Relaxed structures from a DFT study of interstitial Ar in Si3N4 (P63/m)

They can include metastable forms and reference structures, such as a clean host or a free molecule. Learned potentials proposed many of the starting structures, and made any amorphous part.

A periodic cell (ArN48Si36), relaxed in HSE06:
85
Lattice="3.8028 -6.5866 5.8122 -7.6055 0 5.8122 -3.8028 -6.5866 -5.8122" pbc="T T T"
N -2.79 -8.756 -2.183
N -6.186 -6.383 -2.183
N -2.433 -4.627 -2.183
N -1.023 -11.015 -0.757
N -9.026 -6.783 -0.757
N -1.359 -1.968 -0.757
Si -3.593 -9.259 -0.73
N -5.173 -8.555 -0.73
N -1.414 -6.792 -0.731
Si -6.221 -5.435 -0.729
Si -1.594 -5.072 -0.73
N -4.822 -4.418 -0.73
Si -0.217 -10.514 0.707
N -7.607 -8.77 0.712
N -2.783 -8.76 0.72
N -0.012 -8.793 0.712
Si -6.012 -8.106 0.72
Si -8.995 -7.732 0.707
Si -1.384 -7.743 0.719
N -6.194 -6.386 0.72
N -2.432 -4.62 0.719
Si -4.013 -3.917 0.72
N -3.789 -2.203 0.712
Si -2.197 -1.521 0.707
Si -2.416 -12.03 2.167
Si -5.351 -11.621 2.183
N -3.77 -10.96 2.171
N -1.011 -11.017 2.165
Si -3.584 -9.244 2.179
N -5.172 -8.549 2.172
N -9.035 -6.793 2.164
N -1.42 -6.794 2.172
Si -6.212 -5.45 2.179
Si 1.33 -5.414 2.183
Si -9.21 -5.069 2.168
Si -1.612 -5.071 2.178
N -7.605 -4.432 2.171
N -4.816 -4.423 2.172
N -0.032 -4.374 2.171
Si -7.386 -2.732 2.183
Si 0.215 -2.666 2.167
N -1.364 -1.955 2.164
N -6.172 -11.066 3.624
Si -0.219 -10.52 3.623
Si -7.822 -10.445 3.621
N -0.033 -8.804 3.63
N -7.607 -8.746 3.631
N -2.791 -8.746 3.637
Si -6.002 -8.109 3.635
Si 1.547 -8.142 3.62
Si -9 -7.727 3.623
Si -1.387 -7.732 3.635
N -6.178 -6.385 3.638
N 1.259 -6.402 3.624
N -2.438 -4.634 3.637
Si -4.019 -3.925 3.634
N -6.496 -2.297 3.624
N -3.769 -2.216 3.631
Si -2.191 -1.519 3.623
Si -5.133 -1.179 3.621
Si -5.384 -11.629 5.069
N -3.788 -10.969 5.092
Si -3.585 -9.249 5.095
N -5.171 -8.55 5.095
N -1.42 -6.793 5.095
Si -6.215 -5.446 5.095
Si 1.352 -5.438 5.069
Si -1.607 -5.07 5.095
N -7.604 -4.411 5.092
N -4.816 -4.423 5.095
N -0.016 -4.385 5.092
Si -7.377 -2.7 5.069
N -6.236 -11.212 6.52
Si -6.02 -8.133 6.546
Si -1.357 -7.737 6.546
N 1.418 -6.384 6.52
Si -4.03 -3.896 6.547
N -6.59 -2.17 6.52
N -2.782 -8.747 6.56
N -6.183 -6.394 6.56
N -2.443 -4.625 6.561
N -5.227 -8.682 7.993
N -1.278 -6.776 7.993
N -4.904 -4.309 7.993
Ar -3.803 -6.589 8.805

A periodic cell (ArN48Si36, charge +2), relaxed in HSE06:
85
Lattice="3.8028 -6.5866 5.8122 -7.6055 0 5.8122 -3.8028 -6.5866 -5.8122" pbc="T T T"
N -3.151 -8.403 -2.183
Si -2.419 -6.846 -2.177
N -6.167 -6.348 -2.184
N -2.533 -4.798 -2.18
N -1.033 -11.056 -0.733
Si -3.693 -9.18 -0.711
N -5.288 -8.541 -0.686
N -9.017 -6.775 -0.697
Si -6.208 -5.414 -0.72
N -4.813 -4.4 -0.719
N -1.406 -1.978 -0.744
N -1.697 -6.596 -0.645
Si -1.604 -4.891 -0.621
N -0.004 -8.684 0.608
Si -0.218 -10.402 0.664
N -2.729 -8.769 0.666
Si -1.412 -7.658 0.696
N -6.264 -6.339 0.739
N -3.846 -2.158 0.684
Si -2.27 -1.503 0.694
Si -6.045 -8.053 0.765
Si -9.052 -7.704 0.77
N -2.438 -4.446 0.797
Si -4.06 -3.855 0.755
N -7.648 -8.73 0.877
Si -5.281 -11.669 2.085
N -0.992 -10.967 2.127
Si -3.497 -9.232 2.139
N -4.994 -8.379 2.107
N -9.31 -6.603 2.094
Si -9.205 -4.895 2.091
N -1.493 -1.945 2.149
Si -2.387 -12.004 2.16
N -3.748 -10.939 2.15
N -1.424 -6.734 2.171
Si -6.234 -5.428 2.207
Si 1.293 -5.41 2.171
Si -1.624 -4.999 2.213
N -4.846 -4.394 2.204
N -7.605 -4.348 2.216
N -0.027 -4.308 2.22
Si -7.379 -2.629 2.193
Si 0.087 -2.586 2.164
N -6.064 -11.297 3.614
Si -7.823 -10.87 3.623
Si -0.278 -10.46 3.619
N -6.529 -9.839 3.633
N -2.713 -8.775 3.626
N 0.017 -8.768 3.591
Ar -8.214 -8.368 3.647
Si -5.71 -8.156 3.636
Si 1.592 -8.068 3.62
Si -1.355 -7.694 3.619
N -6.206 -6.441 3.641
N 1.362 -6.351 3.628
N -6.607 -2.113 3.649
Si -2.26 -1.495 3.637
Si -5.194 -1.126 3.646
N -2.461 -4.574 3.653
Si -4.045 -3.885 3.656
N -3.841 -2.171 3.661
Si -5.29 -11.654 5.147
N -3.758 -10.932 5.093
Si -3.496 -9.227 5.116
N -1.411 -6.745 5.077
Si -6.229 -5.426 5.08
Si 1.306 -5.417 5.09
Si -1.614 -5.018 5.076
N -7.603 -4.351 5.073
N -4.835 -4.383 5.119
N -0.021 -4.317 5.053
Si -7.403 -2.631 5.089
N -4.981 -8.36 5.159
N -6.195 -11 6.458
Si -5.989 -8.05 6.53
Si -1.383 -7.7 6.529
N 1.366 -6.364 6.527
N -6.286 -6.344 6.538
N -2.73 -8.761 6.579
N -2.415 -4.565 6.551
Si -4.015 -3.877 6.571
N -6.634 -2.141 6.558
N -5.182 -8.537 7.99
N -1.39 -6.778 7.992
N -4.84 -4.481 7.985

A periodic cell (ArN48Si36, charge -2), relaxed in HSE06:
85
Lattice="3.8028 -6.5866 5.8122 -7.6055 0 5.8122 -3.8028 -6.5866 -5.8122" pbc="T T T"
N -2.864 -8.878 -2.176
Si -5.989 -8.061 -2.164
Si -1.552 -7.802 -2.181
N -2.45 -4.567 -2.18
N -6.111 -6.349 -2.134
N -1.055 -10.972 -0.738
Si -3.65 -9.302 -0.697
N -5.201 -8.541 -0.698
N -9.084 -6.785 -0.738
N -1.781 -6.824 -0.66
Si -1.629 -5.05 -0.703
N -4.824 -4.353 -0.714
N -1.387 -1.936 -0.748
Si -6.183 -5.433 -0.632
Si -0.25 -10.445 0.709
N -0.054 -8.721 0.725
Si -9.094 -7.734 0.712
Si -1.49 -7.743 0.744
N -2.435 -4.555 0.743
Si -3.986 -3.828 0.707
N -3.798 -2.119 0.683
Si -2.201 -1.487 0.71
N -2.807 -8.859 0.754
N -7.629 -8.681 0.771
Si -6.016 -8.052 0.781
N -6.08 -6.325 0.857
N -5.227 -8.781 2.132
N -9.406 -6.816 2.113
Si -9.257 -5.037 2.138
N -7.663 -4.372 2.052
Si 0.169 -2.726 2.147
Si -2.394 -12.023 2.205
Si -5.412 -11.653 2.187
N -3.801 -11.046 2.212
N -1.034 -10.957 2.177
Si -3.608 -9.343 2.193
N -1.506 -6.791 2.193
Si -1.619 -5.061 2.181
N -0.019 -4.434 2.173
N -4.729 -4.218 2.166
Si -7.444 -2.701 2.16
N -1.385 -1.956 2.174
Si -5.984 -5.338 2.453
N -6.259 -11.218 3.629
Si -7.833 -10.476 3.629
Si -0.224 -10.462 3.632
N -7.63 -8.772 3.645
N -2.812 -8.815 3.647
N -0.034 -8.744 3.624
Si -5.848 -8.189 3.645
Si 1.57 -8.078 3.615
Si -1.445 -7.743 3.636
N -5.207 -6.633 3.646
N 1.4 -6.352 3.593
Ar -7.635 -6.339 3.606
N -2.403 -4.553 3.638
Si -3.959 -3.797 3.638
N -6.615 -2.193 3.617
N -3.783 -2.091 3.632
Si -5.231 -1.149 3.627
Si -5.982 -5.359 4.813
Si -5.417 -11.637 5.088
N -3.794 -11.037 5.079
Si -3.599 -9.327 5.119
N -1.468 -6.785 5.078
Si 1.367 -5.422 5.064
Si -1.632 -5.065 5.094
N -0.037 -4.423 5.116
N -4.725 -4.23 5.108
Si -7.432 -2.735 5.066
N -5.233 -8.789 5.156
N -7.644 -4.404 5.174
N -6.122 -6.342 6.413
N -6.298 -11.176 6.506
N -2.798 -8.752 6.536
Si -6.036 -8.075 6.507
Si -1.413 -7.728 6.533
N 1.438 -6.355 6.539
N -6.62 -2.242 6.513
N -2.438 -4.607 6.553
Si -3.987 -3.819 6.571
Si -6.213 -5.433 7.897
N -5.212 -8.516 7.98
N -1.453 -6.791 7.985
N -4.83 -4.38 7.98

A periodic cell (ArN48Si36, charge -1, net moment 1 μB), relaxed in HSE06:
85
Lattice="3.8028 -6.5866 5.8122 -7.6055 0 5.8122 -3.8028 -6.5866 -5.8122" pbc="T T T"
N -2.869 -8.888 -2.176
Si -1.579 -7.798 -2.183
N -6.123 -6.359 -2.151
N -2.428 -4.56 -2.182
N -1.051 -10.968 -0.738
Si -3.648 -9.312 -0.694
N -5.201 -8.554 -0.702
N -9.085 -6.779 -0.741
N -1.78 -6.824 -0.661
Si -6.187 -5.428 -0.675
Si -1.632 -5.055 -0.697
N -4.815 -4.364 -0.72
N -1.378 -1.966 -0.744
Si -0.249 -10.446 0.708
N -0.05 -8.723 0.723
Si -9.097 -7.734 0.705
Si -1.489 -7.747 0.745
N -2.43 -4.551 0.745
Si -3.99 -3.828 0.707
N -3.796 -2.124 0.689
Si -2.195 -1.498 0.711
N -2.805 -8.861 0.752
N -7.633 -8.686 0.767
Si -6.016 -8.075 0.766
N -6.087 -6.343 0.805
N -9.418 -6.815 2.105
Si 1.396 -5.432 2.133
Si -9.254 -5.038 2.131
N -7.614 -4.392 2.061
Si 0.169 -2.732 2.146
Si -2.396 -12.023 2.194
Si -5.416 -11.648 2.186
N -3.804 -11.038 2.208
N -1.022 -10.968 2.177
Si -3.604 -9.336 2.194
N -5.209 -8.719 2.152
N -1.5 -6.794 2.192
Si -1.618 -5.067 2.185
N -0.019 -4.44 2.177
N -4.756 -4.233 2.167
Si -7.421 -2.7 2.16
N -1.384 -1.966 2.174
Si -6.012 -5.367 2.305
N -6.254 -11.192 3.63
Si -7.831 -10.455 3.634
Si -0.215 -10.464 3.629
N -2.81 -8.802 3.645
N -7.633 -8.737 3.645
N -0.027 -8.747 3.624
Si -5.88 -8.158 3.645
Si 1.581 -8.099 3.621
Si -1.434 -7.742 3.638
N -5.344 -6.508 3.646
N 1.417 -6.37 3.611
Ar -7.672 -6.284 3.598
N -2.415 -4.57 3.639
Si -3.967 -3.815 3.638
N -6.603 -2.199 3.618
N -3.787 -2.109 3.633
Si -2.189 -1.488 3.642
Si -5.222 -1.147 3.626
Si -6.005 -5.392 4.972
Si -5.414 -11.633 5.081
N -3.794 -11.025 5.076
Si -3.591 -9.314 5.114
N -5.211 -8.724 5.135
N -1.464 -6.785 5.081
Si 1.374 -5.428 5.073
Si -1.63 -5.067 5.096
N -0.033 -4.431 5.113
N -4.755 -4.243 5.108
Si -7.416 -2.736 5.066
N -7.601 -4.428 5.162
N -6.277 -11.148 6.505
N -2.788 -8.753 6.536
Si -6.031 -8.102 6.522
Si -1.406 -7.723 6.535
N -6.115 -6.364 6.471
N 1.445 -6.365 6.538
N -6.613 -2.252 6.513
N -2.444 -4.597 6.551
Si -3.998 -3.821 6.575
N -5.201 -8.55 7.984
N -1.453 -6.785 7.987
N -4.833 -4.372 7.992

A periodic cell (ArN48Si36, charge +1, net moment 1 μB), relaxed in HSE06:
85
Lattice="3.8028 -6.5866 5.8122 -7.6055 0 5.8122 -3.8028 -6.5866 -5.8122" pbc="T T T"
N -2.989 -8.672 -2.183
Si -2.733 -6.93 -2.179
N -6.203 -6.342 -2.181
N -2.427 -4.485 -2.179
N -1.047 -11.041 -0.724
Si -3.668 -9.263 -0.722
N -5.242 -8.539 -0.702
N -9.042 -6.775 -0.679
N -1.81 -6.609 -0.689
Si -6.194 -5.4 -0.728
Si -1.622 -4.908 -0.679
N -4.807 -4.37 -0.73
N -1.378 -1.948 -0.733
N -0.021 -8.67 0.603
Si -0.219 -10.391 0.673
N -2.735 -8.815 0.667
Si -6.027 -8.045 0.745
Si -1.46 -7.654 0.652
N -6.226 -6.33 0.729
Si -4.041 -3.842 0.741
N -3.821 -2.143 0.694
Si -2.233 -1.502 0.713
Si -9.087 -7.688 0.807
N -2.425 -4.434 0.773
N -7.644 -8.701 0.871
Si -5.298 -11.669 2.099
N -0.988 -10.946 2.142
Si -3.508 -9.243 2.139
N -5.002 -8.387 2.099
N -1.475 -6.75 2.146
N -9.42 -6.61 2.133
Si -9.226 -4.904 2.144
Si -2.376 -11.994 2.171
N -3.758 -10.949 2.159
Si -6.209 -5.414 2.198
Si 1.301 -5.431 2.17
Si -1.647 -5.022 2.189
N -7.598 -4.369 2.197
N -4.835 -4.364 2.191
N -0.046 -4.377 2.199
Si 0.122 -2.673 2.174
Si -7.379 -2.647 2.193
N -1.435 -1.94 2.168
N -6.089 -11.295 3.626
Si -7.854 -10.829 3.628
Si -0.238 -10.422 3.619
N -6.536 -9.84 3.625
N -2.733 -8.776 3.624
N -0.005 -8.718 3.592
Ar -8.074 -8.192 3.637
Si -5.709 -8.15 3.632
Si 1.596 -8.082 3.625
Si -1.386 -7.687 3.606
N -6.104 -6.401 3.636
N 1.382 -6.359 3.632
N -2.465 -4.581 3.645
N -6.592 -2.137 3.649
Si -2.233 -1.484 3.636
Si -4.038 -3.869 3.651
N -3.82 -2.157 3.663
Si -5.19 -1.126 3.66
N -3.762 -10.938 5.093
Si -3.504 -9.234 5.114
N -1.447 -6.76 5.08
Si -6.206 -5.415 5.079
Si 1.313 -5.435 5.097
Si -1.64 -5.041 5.08
N -7.597 -4.375 5.076
N -4.827 -4.355 5.12
N -0.044 -4.383 5.083
Si -7.396 -2.655 5.09
Si -5.305 -11.649 5.163
N -4.991 -8.374 5.159
N -6.192 -10.986 6.478
Si -5.995 -8.057 6.531
Si -1.381 -7.709 6.534
N 1.387 -6.365 6.543
N -6.257 -6.349 6.532
N -2.726 -8.775 6.576
N -2.43 -4.562 6.558
Si -4.022 -3.846 6.578
N -6.619 -2.193 6.562
N -5.169 -8.521 7.988
N -1.404 -6.781 7.996
N -4.858 -4.458 7.985

A periodic cell (ArN48Si36), relaxed in DD-RSH-CAM:
85
Lattice="3.8028 -6.5866 5.8122 -7.6055 0 5.8122 -3.8028 -6.5866 -5.8122" pbc="T T T"
N -2.793 -8.759 -2.182
N -6.187 -6.377 -2.183
N -2.427 -4.63 -2.183
N -1.018 -11.009 -0.754
N -9.024 -6.79 -0.754
N -1.367 -1.966 -0.753
Si -3.599 -9.259 -0.729
N -5.177 -8.552 -0.731
N -1.416 -6.797 -0.73
Si -6.217 -5.43 -0.729
Si -1.593 -5.077 -0.728
N -4.815 -4.417 -0.731
Si -0.21 -10.511 0.71
N -7.606 -8.77 0.711
N -2.788 -8.761 0.721
N -0.012 -8.791 0.711
Si -6.014 -8.101 0.719
Si -8.997 -7.738 0.711
Si -1.388 -7.747 0.72
N -6.191 -6.381 0.72
N -2.429 -4.624 0.721
Si -4.007 -3.918 0.719
N -3.791 -2.204 0.712
Si -2.202 -1.516 0.711
Si -2.411 -12.023 2.169
Si -5.349 -11.626 2.181
N -3.772 -10.962 2.171
N -1.004 -11.014 2.166
Si -3.591 -9.247 2.177
N -5.177 -8.547 2.172
N -9.034 -6.799 2.167
N -1.42 -6.8 2.173
Si -6.211 -5.443 2.177
Si 1.333 -5.408 2.181
Si -9.204 -5.076 2.168
Si -1.607 -5.076 2.178
N -7.605 -4.428 2.171
N -4.811 -4.418 2.172
N -0.031 -4.375 2.171
Si -7.393 -2.731 2.181
Si 0.209 -2.667 2.169
N -1.369 -1.953 2.166
N -6.169 -11.079 3.625
Si -0.211 -10.518 3.625
Si -7.817 -10.445 3.622
N -2.798 -8.751 3.635
N -0.031 -8.804 3.631
N -7.607 -8.748 3.63
Si -6.006 -8.102 3.632
Si 1.544 -8.137 3.622
Si -9.001 -7.734 3.625
Si -1.391 -7.741 3.633
N -6.177 -6.379 3.634
N 1.269 -6.393 3.625
N -2.434 -4.637 3.635
Si -4.012 -3.923 3.633
N -6.509 -2.294 3.625
N -3.771 -2.214 3.63
Si -2.195 -1.514 3.624
Si -5.136 -1.184 3.622
Si -5.38 -11.634 5.072
N -3.788 -10.971 5.091
Si -3.593 -9.251 5.092
N -5.177 -8.548 5.091
N -1.419 -6.799 5.092
Si -6.214 -5.44 5.091
Si 1.355 -5.432 5.072
Si -1.603 -5.075 5.092
N -7.606 -4.411 5.092
N -4.813 -4.419 5.091
N -0.015 -4.385 5.092
Si -7.384 -2.7 5.072
N -6.23 -11.213 6.523
Si -6.024 -8.126 6.543
Si -1.361 -7.743 6.543
N 1.417 -6.378 6.523
Si -4.024 -3.896 6.543
N -6.595 -2.174 6.523
N -2.787 -8.753 6.556
N -6.185 -6.386 6.556
N -2.437 -4.627 6.556
N -5.23 -8.668 7.991
N -1.288 -6.784 7.991
N -4.89 -4.313 7.991
Ar -3.803 -6.589 8.817

A periodic cell (ArN48Si36, charge +2), relaxed in DD-RSH-CAM:
85
Lattice="3.8028 -6.5866 5.8122 -7.6055 0 5.8122 -3.8028 -6.5866 -5.8122" pbc="T T T"
N -3.147 -8.4 -2.183
Si -2.394 -6.857 -2.178
N -6.168 -6.34 -2.185
N -2.529 -4.804 -2.179
N -1.028 -11.055 -0.735
Si -3.698 -9.177 -0.716
N -5.288 -8.534 -0.69
N -9.018 -6.774 -0.701
Si -6.204 -5.409 -0.721
N -4.812 -4.392 -0.716
N -1.411 -1.971 -0.741
N -1.691 -6.606 -0.644
Si -1.601 -4.907 -0.622
N -0.007 -8.691 0.614
Si -0.211 -10.409 0.664
N -2.742 -8.765 0.668
Si -1.417 -7.665 0.701
N -6.254 -6.334 0.739
N -3.846 -2.157 0.689
Si -2.273 -1.496 0.699
Si -6.046 -8.048 0.759
Si -9.055 -7.709 0.761
N -2.435 -4.454 0.792
Si -4.053 -3.853 0.758
N -7.646 -8.732 0.869
Si -5.284 -11.667 2.089
N -0.993 -10.961 2.129
N -3.75 -10.94 2.148
Si -3.506 -9.233 2.139
N -5.006 -8.389 2.106
N -9.303 -6.614 2.092
Si -9.201 -4.911 2.095
N -1.492 -1.939 2.15
Si -2.386 -11.999 2.157
N -1.421 -6.738 2.173
Si -6.232 -5.424 2.206
Si 1.297 -5.404 2.172
Si -1.623 -5.004 2.212
N -4.847 -4.388 2.205
N -7.607 -4.346 2.212
N -0.029 -4.308 2.216
Si -7.384 -2.626 2.193
Si 0.084 -2.584 2.167
N -6.064 -11.284 3.614
Si -7.82 -10.872 3.623
Si -0.273 -10.464 3.621
N -6.534 -9.843 3.633
N -2.723 -8.771 3.625
N 0.016 -8.769 3.596
Ar -8.202 -8.371 3.645
Si -5.7 -8.156 3.637
Si 1.588 -8.065 3.621
Si -1.361 -7.699 3.621
N -6.191 -6.436 3.643
N 1.361 -6.347 3.629
N -6.61 -2.115 3.649
Si -2.263 -1.486 3.635
Si -5.196 -1.128 3.644
N -2.459 -4.574 3.651
Si -4.041 -3.881 3.655
N -3.841 -2.168 3.659
Si -5.29 -11.653 5.143
N -3.757 -10.934 5.096
Si -3.503 -9.228 5.115
N -1.409 -6.749 5.079
Si -6.228 -5.422 5.083
Si 1.308 -5.408 5.088
Si -1.614 -5.023 5.073
N -4.834 -4.38 5.116
N -7.606 -4.346 5.076
N -0.024 -4.315 5.055
Si -7.409 -2.626 5.089
N -4.993 -8.373 5.162
N -6.192 -11.014 6.464
Si -5.995 -8.047 6.532
Si -1.386 -7.704 6.532
N 1.364 -6.358 6.523
N -6.28 -6.34 6.541
N -2.413 -4.57 6.549
N -2.737 -8.759 6.576
Si -4.011 -3.879 6.569
N -6.642 -2.137 6.558
N -5.187 -8.535 7.991
N -1.393 -6.776 7.991
N -4.835 -4.481 7.986

A periodic cell (ArN48Si36, charge -2), relaxed in DD-RSH-CAM:
85
Lattice="3.8028 -6.5866 5.8122 -7.6055 0 5.8122 -3.8028 -6.5866 -5.8122" pbc="T T T"
N -2.867 -8.867 -2.177
Si -5.995 -8.058 -2.164
Si -1.547 -7.8 -2.182
N -2.453 -4.579 -2.181
N -6.117 -6.347 -2.136
N -1.05 -10.97 -0.739
Si -3.653 -9.296 -0.7
N -5.203 -8.538 -0.699
N -9.081 -6.79 -0.74
N -1.766 -6.829 -0.657
Si -1.629 -5.053 -0.702
N -4.821 -4.355 -0.713
N -1.395 -1.931 -0.747
Si -6.184 -5.43 -0.634
Si -0.245 -10.448 0.708
N -0.052 -8.726 0.725
Si -9.092 -7.741 0.709
Si -1.487 -7.748 0.745
N -2.433 -4.563 0.743
Si -3.981 -3.833 0.709
N -3.799 -2.124 0.686
Si -2.207 -1.482 0.711
N -2.811 -8.855 0.752
N -7.627 -8.689 0.768
Si -6.018 -8.049 0.78
N -6.086 -6.323 0.853
N -5.224 -8.774 2.131
N -9.388 -6.821 2.108
Si -9.258 -5.041 2.136
N -7.672 -4.364 2.054
Si 0.164 -2.72 2.148
Si -2.394 -12.019 2.204
Si -5.407 -11.658 2.187
N -3.8 -11.043 2.21
N -1.031 -10.958 2.176
Si -3.61 -9.341 2.191
N -1.501 -6.795 2.195
Si -1.614 -5.065 2.181
N -0.018 -4.428 2.173
N -4.719 -4.229 2.166
Si -7.451 -2.697 2.162
N -1.391 -1.952 2.174
Si -5.986 -5.333 2.456
N -6.252 -11.217 3.629
Si -7.827 -10.476 3.629
Si -0.222 -10.464 3.632
N -7.628 -8.773 3.644
N -2.815 -8.815 3.647
N -0.035 -8.747 3.625
Si -5.847 -8.196 3.646
Si 1.565 -8.071 3.615
Si -1.445 -7.747 3.638
N -5.239 -6.638 3.646
Ar -7.643 -6.327 3.608
N 1.399 -6.347 3.595
N -2.398 -4.56 3.638
Si -3.954 -3.804 3.638
N -6.621 -2.19 3.618
N -3.784 -2.098 3.632
Si -5.231 -1.155 3.627
Si -5.985 -5.353 4.811
Si -5.414 -11.644 5.087
N -3.794 -11.035 5.08
Si -3.602 -9.326 5.12
N -1.464 -6.79 5.08
Si 1.37 -5.415 5.065
Si -1.625 -5.069 5.094
N -0.034 -4.418 5.113
N -4.714 -4.241 5.109
Si -7.441 -2.729 5.067
N -5.231 -8.782 5.158
N -7.653 -4.394 5.173
N -6.128 -6.337 6.417
N -6.297 -11.183 6.504
N -2.8 -8.755 6.537
Si -6.038 -8.069 6.508
Si -1.415 -7.733 6.534
N 1.435 -6.351 6.538
N -6.626 -2.237 6.513
N -2.429 -4.611 6.554
Si -3.978 -3.826 6.57
Si -6.212 -5.426 7.899
N -5.218 -8.51 7.982
N -1.45 -6.795 7.986
N -4.824 -4.38 7.98

A periodic cell (ArN48Si36, charge -1, net moment 1 μB), relaxed in DD-RSH-CAM:
85
Lattice="3.8028 -6.5866 5.8122 -7.6055 0 5.8122 -3.8028 -6.5866 -5.8122" pbc="T T T"
N -2.866 -8.873 -2.177
Si -1.568 -7.796 -2.182
N -6.13 -6.356 -2.151
N -2.429 -4.571 -2.18
N -1.043 -10.965 -0.739
Si -3.649 -9.306 -0.7
N -5.202 -8.551 -0.707
N -9.08 -6.788 -0.741
N -1.767 -6.83 -0.655
Si -6.188 -5.425 -0.674
Si -1.634 -5.058 -0.692
N -4.814 -4.365 -0.718
N -1.387 -1.96 -0.741
Si -0.242 -10.45 0.71
N -0.047 -8.728 0.724
Si -1.487 -7.754 0.748
Si -9.095 -7.742 0.705
N -2.428 -4.559 0.749
Si -3.986 -3.834 0.711
N -3.798 -2.13 0.693
Si -2.202 -1.49 0.713
N -2.811 -8.858 0.751
N -7.63 -8.693 0.763
Si -6.019 -8.07 0.76
N -6.096 -6.339 0.808
N -5.209 -8.71 2.147
N -9.398 -6.82 2.103
Si -9.258 -5.041 2.128
N -7.626 -4.381 2.059
Si -2.396 -12.018 2.194
Si -5.408 -11.656 2.184
N -3.803 -11.033 2.205
N -1.022 -10.967 2.177
Si -3.607 -9.332 2.194
N -1.492 -6.799 2.193
Si -1.613 -5.071 2.188
N -0.017 -4.435 2.177
N -4.749 -4.249 2.168
Si -7.427 -2.693 2.161
Si 0.164 -2.725 2.15
N -1.389 -1.962 2.174
Si -6.022 -5.361 2.312
N -6.247 -11.194 3.626
Si -7.824 -10.46 3.632
Si -0.213 -10.468 3.63
N -2.81 -8.801 3.644
N -0.025 -8.753 3.626
N -7.629 -8.741 3.642
Si -5.878 -8.164 3.645
Si 1.576 -8.088 3.622
Si -1.431 -7.747 3.639
N -5.375 -6.515 3.646
N 1.416 -6.361 3.611
Ar -7.687 -6.27 3.599
N -2.412 -4.576 3.641
Si -3.964 -3.823 3.639
N -6.61 -2.197 3.62
N -3.789 -2.117 3.633
Si -2.196 -1.484 3.642
Si -5.223 -1.153 3.625
Si -6.015 -5.385 4.964
Si -5.41 -11.642 5.077
N -3.794 -11.022 5.078
Si -3.595 -9.312 5.111
N -5.212 -8.716 5.138
N -1.459 -6.791 5.081
Si 1.378 -5.42 5.073
Si -1.622 -5.072 5.095
N -0.03 -4.426 5.11
N -4.748 -4.258 5.108
Si -7.424 -2.727 5.069
N -7.611 -4.416 5.166
N -6.273 -11.157 6.499
N -2.793 -8.756 6.535
Si -6.033 -8.094 6.526
Si -1.407 -7.73 6.534
N -6.12 -6.355 6.468
N 1.441 -6.358 6.537
N -6.62 -2.247 6.515
N -2.434 -4.601 6.551
Si -3.988 -3.828 6.569
Si -6.207 -5.426 7.944
N -5.206 -8.542 7.987
N -1.449 -6.793 7.986
N -4.826 -4.372 7.988

A periodic cell (ArN48Si36, charge +1, net moment 1 μB), relaxed in DD-RSH-CAM:
85
Lattice="3.8028 -6.5866 5.8122 -7.6055 0 5.8122 -3.8028 -6.5866 -5.8122" pbc="T T T"
N -2.998 -8.672 -2.183
Si -2.704 -6.944 -2.179
N -6.2 -6.337 -2.181
N -2.424 -4.489 -2.18
N -1.041 -11.043 -0.726
Si -3.676 -9.261 -0.723
N -5.247 -8.534 -0.703
N -9.041 -6.776 -0.681
N -1.796 -6.612 -0.689
Si -6.19 -5.396 -0.728
Si -1.62 -4.913 -0.681
N -4.806 -4.365 -0.729
N -1.386 -1.944 -0.732
N -0.023 -8.675 0.607
Si -0.212 -10.396 0.673
N -2.748 -8.807 0.668
Si -6.03 -8.04 0.744
Si -1.462 -7.659 0.655
N -6.219 -6.326 0.73
Si -4.035 -3.842 0.742
N -3.822 -2.143 0.698
Si -2.238 -1.495 0.715
Si -9.089 -7.69 0.803
N -2.424 -4.443 0.77
N -7.645 -8.704 0.867
Si -5.297 -11.672 2.102
N -0.987 -10.942 2.143
Si -3.517 -9.243 2.139
N -5.014 -8.396 2.101
N -1.473 -6.753 2.148
N -9.406 -6.613 2.134
Si -9.222 -4.91 2.146
Si -2.375 -11.989 2.171
N -3.759 -10.949 2.158
Si -6.206 -5.409 2.197
Si 1.305 -5.425 2.169
Si -1.644 -5.026 2.188
N -7.597 -4.364 2.195
N -4.832 -4.361 2.192
N -0.046 -4.375 2.195
Si 0.113 -2.67 2.174
Si -7.385 -2.642 2.192
N -1.44 -1.937 2.168
N -6.085 -11.29 3.626
Si -7.845 -10.838 3.629
Si -0.232 -10.423 3.619
N -6.539 -9.846 3.625
N -2.743 -8.77 3.623
N -0.006 -8.72 3.595
Ar -8.066 -8.199 3.635
Si -5.707 -8.148 3.633
Si 1.59 -8.076 3.626
Si -1.39 -7.692 3.607
N -6.102 -6.397 3.637
N 1.381 -6.353 3.633
N -2.461 -4.584 3.645
N -6.598 -2.135 3.649
Si -2.237 -1.478 3.636
Si -4.032 -3.869 3.651
N -3.822 -2.156 3.662
Si -5.193 -1.129 3.658
N -3.761 -10.938 5.095
Si -3.511 -9.234 5.115
N -1.445 -6.764 5.08
Si -6.205 -5.41 5.08
Si 1.316 -5.429 5.097
Si -1.637 -5.046 5.079
N -7.598 -4.37 5.078
N -4.823 -4.354 5.119
N -0.044 -4.381 5.083
Si -7.404 -2.649 5.09
Si -5.303 -11.651 5.16
N -5.003 -8.385 5.159
N -6.19 -10.999 6.48
Si -6 -8.052 6.531
Si -1.383 -7.713 6.535
N 1.387 -6.359 6.542
N -6.253 -6.345 6.532
N -2.734 -8.769 6.574
N -2.426 -4.569 6.557
Si -4.017 -3.851 6.578
N -6.628 -2.185 6.562
N -5.176 -8.518 7.988
N -1.404 -6.783 7.995
N -4.851 -4.461 7.988
